Relaxed structures: BaIn2As2

In BaIn2As2, one As atom in 16 (site 2 of 4) was replaced by C, S or Sn. All runs used one cell of 40 atoms, in which the atoms and the lattice relaxed.

BaIn2As2 (P2/m), relaxed in r2SCAN:
{"group": "P2/m", "cell": {"a": 10.37, "b": 4.335, "c": 13.449, "beta": 95.8}, "sites": [["As", "2m", 0.0545, 0, 0.7631], ["As", "2m", 0.4297, 0, 0.2604], ["As", "2n", 0.2338, 0.5, 0.0333], ["As", "2n", 0.2695, 0.5, 0.5374], ["Ba", "1a", 0, 0, 0], ["Ba", "1g", 0.5, 0, 0.5], ["Ba", "2n", 0.1879, 0.5, 0.284], ["In", "2m", 0.1156, 0, 0.5688], ["In", "2m", 0.3936, 0, 0.0578], ["In", "2n", 0.2007, 0.5, 0.8319], ["In", "2n", 0.4106, 0.5, 0.7228]]}

BaIn2As2 (P2/m), relaxed in PBEsol:
{"group": "P2/m", "cell": {"a": 10.211, "b": 4.306, "c": 13.287, "beta": 95.27}, "sites": [["As", "2m", 0.0537, 0, 0.7642], ["As", "2m", 0.426, 0, 0.262], ["As", "2n", 0.2316, 0.5, 0.0359], ["As", "2n", 0.2712, 0.5, 0.5361], ["Ba", "1a", 0, 0, 0], ["Ba", "1g", 0.5, 0, 0.5], ["Ba", "2n", 0.1857, 0.5, 0.2854], ["In", "2m", 0.1161, 0, 0.5688], ["In", "2m", 0.3928, 0, 0.0585], ["In", "2n", 0.2008, 0.5, 0.8331], ["In", "2n", 0.4127, 0.5, 0.7217]]}

BaIn2As2 (P2/m), relaxed in HSE06:
{"group": "P2/m", "cell": {"a": 10.368, "b": 4.327, "c": 13.44, "beta": 95.88}, "sites": [["As", "2m", 0.0533, 0, 0.7626], ["As", "2m", 0.4309, 0, 0.2602], ["As", "2n", 0.2336, 0.5, 0.0324], ["As", "2n", 0.2693, 0.5, 0.5368], ["Ba", "1a", 0, 0, 0], ["Ba", "1g", 0.5, 0, 0.5], ["Ba", "2n", 0.1898, 0.5, 0.2826], ["In", "2m", 0.1158, 0, 0.5687], ["In", "2m", 0.3933, 0, 0.0576], ["In", "2n", 0.1993, 0.5, 0.831], ["In", "2n", 0.4095, 0.5, 0.7222]]}

C substituting for As (site 2 of 4) in BaIn2As2 (P2/m), 1 in 16, relaxed in r2SCAN:
40
Lattice="0 -8.6182 0 10.259 0 0.0008 -1.3213 4.3091 13.3083" pbc="T T T"
Ba -0.002 -4.309 0.038
Ba 10.239 0 0.008
As 2.398 -6.491 0.441
As 2.398 -2.127 0.441
In 3.962 -4.309 0.77
In 4.012 0 1.184
In 7.97 -6.455 2.3
In 7.97 -2.163 2.3
As 9.404 -4.309 3.199
As 9.428 0 3.184
As 4.193 -4.309 3.43
C 4.127 0 3.5
In 5.547 -6.78 3.631
In 5.547 -1.839 3.631
Ba 1.765 -6.544 3.688
Ba 1.765 -2.074 3.688
In 8.422 -4.309 5.725
In 8.5 0 5.761
As 6.833 -6.498 6.124
As 6.833 -2.12 6.124
Ba 4.39 0 6.496
Ba 4.486 -4.309 6.616
As 2.016 -2.17 7.113
As 2.016 2.17 7.113
In 0.367 -4.309 7.543
In 0.419 0 7.586
Ba 7.384 -2.144 9.497
Ba 7.384 2.144 9.497
In 3.259 -2.157 9.559
In 3.259 2.157 9.559
As 4.859 0 9.788
As 4.855 -4.309 9.892
As -0.454 -4.309 10.163
As -0.425 0 10.197
In 0.983 -2.181 11.082
In 0.983 2.181 11.082
In 4.977 0 12.502
In 4.892 -4.309 12.632
As 6.557 -2.159 12.895
As 6.557 2.159 12.895

C substituting for As (site 2 of 4) in BaIn2As2 (P2/m), 1 in 16, relaxed in PBEsol:
40
Lattice="0 -8.5587 0 10.0977 0 0.0301 -1.2624 4.2794 13.1675" pbc="T T T"
Ba 10.074 0 0.037
Ba 10.091 -4.279 0.067
As 2.334 -6.447 0.47
As 2.334 -2.112 0.47
In 3.895 -4.279 0.784
In 3.933 0 1.212
In 7.854 -6.406 2.282
In 7.854 -2.152 2.282
As 9.289 -4.279 3.184
As 9.301 0 3.163
As 4.118 -4.279 3.431
C 4.029 0 3.515
In 5.454 -6.736 3.621
In 5.454 -1.822 3.621
Ba 1.747 -6.508 3.659
Ba 1.747 -2.051 3.659
In 8.293 -4.279 5.684
In 8.379 0 5.72
As 6.723 -6.454 6.098
As 6.723 -2.104 6.098
Ba 4.328 0 6.44
Ba 4.432 -4.279 6.569
As 2.012 -2.159 7.025
As 2.012 2.159 7.025
In 0.378 -4.279 7.471
In 0.438 0 7.515
Ba 7.321 -2.129 9.4
Ba 7.321 2.129 9.4
In 3.258 -2.143 9.453
In 3.258 2.143 9.453
As 4.851 0 9.673
As 4.847 -4.279 9.799
As -0.428 -4.279 10.073
As -0.396 0 10.108
In 1.003 -2.166 10.984
In 1.003 2.166 10.984
In 4.938 0 12.371
In 4.842 -4.279 12.524
As 6.51 -2.147 12.746
As 6.51 2.147 12.746

C substituting for As (site 2 of 4) in BaIn2As2 (P2/m), 1 in 16, relaxed in HSE06:
40
Lattice="0 -8.6002 0 10.2619 0 -0.0027 -1.3261 4.3001 13.2891" pbc="T T T"
Ba -0.002 -4.3 0.035
Ba 10.241 0 0
As 2.392 -6.479 0.437
As 2.392 -2.121 0.437
In 3.955 -4.3 0.769
In 4.009 0 1.183
In 7.98 -6.441 2.298
In 7.98 -2.159 2.298
As 9.409 -4.3 3.186
As 9.434 0 3.173
As 4.199 -4.3 3.425
C 4.139 0 3.489
In 5.552 -6.769 3.628
In 5.552 -1.831 3.628
Ba 1.781 -6.533 3.674
Ba 1.781 -2.068 3.674
In 8.423 -4.3 5.709
In 8.501 0 5.748
As 6.833 -6.484 6.112
As 6.833 -2.116 6.112
Ba 4.392 0 6.485
Ba 4.487 -4.3 6.608
As 2.017 -2.165 7.101
As 2.017 2.165 7.101
In 0.369 -4.3 7.532
In 0.421 0 7.577
In 3.253 -2.153 9.543
Ba 7.369 -2.14 9.489
Ba 7.369 2.14 9.489
In 3.253 2.153 9.543
As 4.854 0 9.772
As 4.85 -4.3 9.877
As -0.466 -4.3 10.145
As -0.437 0 10.18
In 0.972 -2.176 11.059
In 0.972 2.176 11.059
In 4.973 0 12.483
In 4.89 -4.3 12.614
As 6.553 -2.154 12.882
As 6.553 2.154 12.882

S substituting for As (site 2 of 4) in BaIn2As2 (P2/m), 1 in 16, relaxed in r2SCAN:
40
Lattice="0 -8.7413 0 10.3358 0 -0.013 -1.3486 4.3707 13.3328" pbc="T T T"
Ba 0.017 -4.371 0.006
As 2.39 -6.566 0.479
As 2.39 -2.175 0.479
In 3.998 0 0.73
In 3.998 -4.371 0.76
In 8.051 -6.569 2.224
In 8.051 -2.172 2.224
As 9.434 -4.371 3.158
As 9.445 0 3.158
As 4.064 -4.371 3.474
S 4.127 0 3.475
In 5.707 -6.489 3.676
In 5.707 -2.252 3.676
Ba 1.546 -6.57 3.795
Ba 1.546 -2.171 3.795
In 8.514 -4.371 5.76
In 8.528 0 5.759
As 6.885 -6.564 6.155
As 6.885 -2.178 6.155
Ba 4.454 0 6.623
Ba 4.462 -4.371 6.671
As 2.04 -2.177 7.158
As 2.04 2.177 7.158
In 0.422 -4.371 7.576
In 0.42 0 7.592
Ba 7.449 -2.184 9.51
Ba 7.449 2.184 9.51
In 3.287 -2.179 9.627
In 3.287 2.179 9.627
As 4.912 0 9.825
As 4.901 -4.371 9.861
As -0.452 -4.371 10.184
As -0.449 0 10.205
In 0.964 -2.193 11.095
In 0.964 2.193 11.095
In 5.008 0 12.532
In 5.051 -4.371 12.556
As 6.629 -2.178 12.873
As 6.629 2.178 12.873
Ba -1.341 -4.371 13.324

S substituting for As (site 2 of 4) in BaIn2As2 (P2/m), 1 in 16, relaxed in PBEsol:
40
Lattice="0 -8.6836 0 10.1689 0 0.025 -1.2781 4.3418 13.1757" pbc="T T T"
Ba 0.017 -4.342 0.009
As 2.327 -6.523 0.519
As 2.327 -2.16 0.519
In 3.925 -4.342 0.772
In 3.93 0 0.754
In 7.936 -6.524 2.21
In 7.936 -2.16 2.21
As 9.303 -4.342 3.148
As 9.311 0 3.147
As 3.964 -4.342 3.468
S 4.058 0 3.464
In 5.606 -6.447 3.659
In 5.606 -2.237 3.659
Ba 1.515 -6.531 3.77
Ba 1.515 -2.152 3.77
In 8.378 -4.342 5.725
In 8.399 0 5.729
As 6.77 -6.523 6.127
As 6.77 -2.161 6.127
Ba 4.409 -4.342 6.61
Ba 4.397 0 6.561
As 2.044 -2.164 7.071
As 2.044 2.164 7.071
In 0.44 -4.342 7.492
In 0.443 0 7.511
Ba 7.395 -2.168 9.405
Ba 7.395 2.168 9.405
In 3.296 -2.166 9.519
In 3.296 2.166 9.519
As 4.903 -4.342 9.743
As 4.913 0 9.705
As -0.417 -4.342 10.085
As -0.409 0 10.108
In 0.992 -2.181 10.993
In 0.992 2.181 10.993
In 5.024 -4.342 12.422
In 4.98 0 12.395
As 6.594 -2.162 12.713
As 6.594 2.162 12.713
Ba -1.273 -4.342 13.17

S substituting for As (site 2 of 4) in BaIn2As2 (P2/m), 1 in 16, relaxed in HSE06:
40
Lattice="0 -8.7215 0 10.3424 0 -0.0134 -1.3501 4.3607 13.3306" pbc="T T T"
Ba 0.013 -4.361 0.008
As 2.388 -6.55 0.463
As 2.388 -2.171 0.463
In 3.995 0 0.728
In 3.998 -4.361 0.759
In 8.072 -6.557 2.232
In 8.072 -2.165 2.232
As 9.443 -4.361 3.168
As 9.464 0 3.166
As 4.074 -4.361 3.471
S 4.116 0 3.466
In 5.726 -6.482 3.684
In 5.726 -2.24 3.684
Ba 1.568 -6.553 3.776
Ba 1.568 -2.169 3.776
In 8.521 -4.361 5.766
In 8.538 0 5.759
As 6.895 -6.55 6.161
As 6.895 -2.171 6.161
Ba 4.459 0 6.625
Ba 4.472 -4.361 6.67
As 2.043 -2.174 7.151
As 2.043 2.174 7.151
In 0.426 -4.361 7.573
In 0.425 0 7.587
Ba 7.432 -2.18 9.528
Ba 7.432 2.18 9.528
In 3.28 -2.175 9.619
In 3.28 2.175 9.619
As 4.903 0 9.828
As 4.892 -4.361 9.864
As -0.465 -4.361 10.173
As -0.461 0 10.192
In 0.949 -2.187 11.079
In 0.949 2.187 11.079
In 5.012 0 12.533
In 5.054 -4.361 12.557
As 6.632 -2.173 12.878
As 6.632 2.173 12.878
Ba -1.345 -4.361 13.322

Sn substituting for As (site 2 of 4) in BaIn2As2 (P2/m), 1 in 16, relaxed in r2SCAN:
40
Lattice="0 -8.7415 0 10.3614 0 0.0572 -1.2613 4.3708 13.4485" pbc="T T T"
As 2.336 -6.534 0.399
As 2.336 -2.207 0.399
In 3.91 0 0.68
In 3.966 -4.371 0.805
In 8.071 -6.559 2.336
In 8.071 -2.183 2.336
As 9.504 -4.371 3.216
As 9.496 0 3.228
As 4.171 -4.371 3.522
Sn 4.177 0 3.462
Ba 1.554 -6.514 3.855
In 5.777 -6.503 3.873
Ba 1.554 -2.228 3.855
In 5.777 -2.239 3.873
In 8.652 0 5.845
In 8.706 -4.371 5.867
As 7.066 -6.524 6.307
As 7.066 -2.217 6.307
Ba 4.568 -4.371 6.749
Ba 4.628 0 6.808
As 2.16 -2.175 7.242
As 2.16 2.175 7.242
In 0.51 0 7.626
In 0.545 -4.371 7.657
In 3.336 -2.182 9.734
Ba 7.488 -2.196 9.706
In 3.336 2.182 9.734
Ba 7.488 2.196 9.706
As 4.959 -4.371 9.951
As 4.965 0 10.008
As -0.406 -4.371 10.247
As -0.435 0 10.212
In 0.987 -2.163 11.157
In 0.987 2.163 11.157
In 5.067 -4.371 12.663
In 5.076 0 12.719
As 6.669 -2.196 13.085
As 6.669 2.196 13.085
Ba 9.088 -4.371 13.499
Ba 9.065 0 13.469

Sn substituting for As (site 2 of 4) in BaIn2As2 (P2/m), 1 in 16, relaxed in PBEsol:
40
Lattice="0 -8.6859 0 10.1961 0 0.1047 -1.1786 4.3429 13.2938" pbc="T T T"
Ba 10.191 0 0.103
As 2.293 -6.497 0.436
As 2.293 -2.189 0.436
In 3.862 0 0.702
In 3.903 -4.343 0.835
In 7.951 -6.518 2.335
In 7.951 -2.168 2.335
As 9.376 -4.343 3.205
As 9.374 0 3.218
As 4.076 -4.343 3.53
Sn 4.049 0 3.479
Ba 1.506 -6.469 3.852
In 5.674 -6.471 3.865
Ba 1.506 -2.217 3.852
In 5.674 -2.214 3.865
In 8.588 -4.343 5.835
In 8.533 0 5.814
As 6.963 -6.485 6.284
As 6.963 -2.201 6.284
Ba 4.532 -4.343 6.691
Ba 4.592 0 6.753
As 2.182 -2.161 7.149
As 2.182 2.161 7.149
In 0.544 0 7.533
In 0.579 -4.343 7.566
In 3.346 -2.171 9.623
Ba 7.431 -2.181 9.624
In 3.346 2.171 9.623
Ba 7.431 2.181 9.624
As 4.959 -4.343 9.841
As 4.958 0 9.908
As -0.362 -4.343 10.141
As -0.389 0 10.105
In 1.014 -2.15 11.054
In 1.014 2.15 11.054
In 5.069 -4.343 12.534
In 5.074 0 12.599
As 6.662 -2.181 12.936
As 6.662 2.181 12.936
Ba 8.992 0 13.37

Sn substituting for As (site 2 of 4) in BaIn2As2 (P2/m), 1 in 16, relaxed in HSE06:
40
Lattice="0 -8.7241 0 10.3601 0 0.0442 -1.2779 4.3621 13.44" pbc="T T T"
As 2.33 -6.52 0.39
As 2.33 -2.204 0.39
In 3.903 0 0.668
In 3.963 -4.362 0.797
In 8.078 -6.547 2.33
In 8.078 -2.177 2.33
As 9.507 -4.362 3.21
As 9.497 0 3.219
Sn 4.194 0 3.447
As 4.168 -4.362 3.515
Ba 1.57 -6.505 3.824
Ba 1.57 -2.219 3.824
In 5.783 -6.479 3.872
In 5.783 -2.245 3.872
In 8.638 0 5.83
In 8.693 -4.362 5.857
As 7.056 -6.512 6.302
As 7.056 -2.212 6.302
Ba 4.554 -4.362 6.742
Ba 4.615 0 6.798
As 2.149 -2.171 7.228
As 2.149 2.171 7.228
In 0.501 0 7.619
In 0.537 -4.362 7.652
In 3.317 -2.178 9.719
Ba 7.46 -2.191 9.703
In 3.317 2.178 9.719
Ba 7.46 2.191 9.703
As 4.942 -4.362 9.938
As 4.945 0 9.996
As -0.424 -4.362 10.236
As -0.452 0 10.201
In 0.965 -2.159 11.142
In 0.965 2.159 11.142
In 5.05 -4.362 12.648
In 5.059 0 12.706
As 6.653 -2.191 13.075
As 6.653 2.191 13.075
Ba 9.046 0 13.445
Ba 9.067 -4.362 13.474
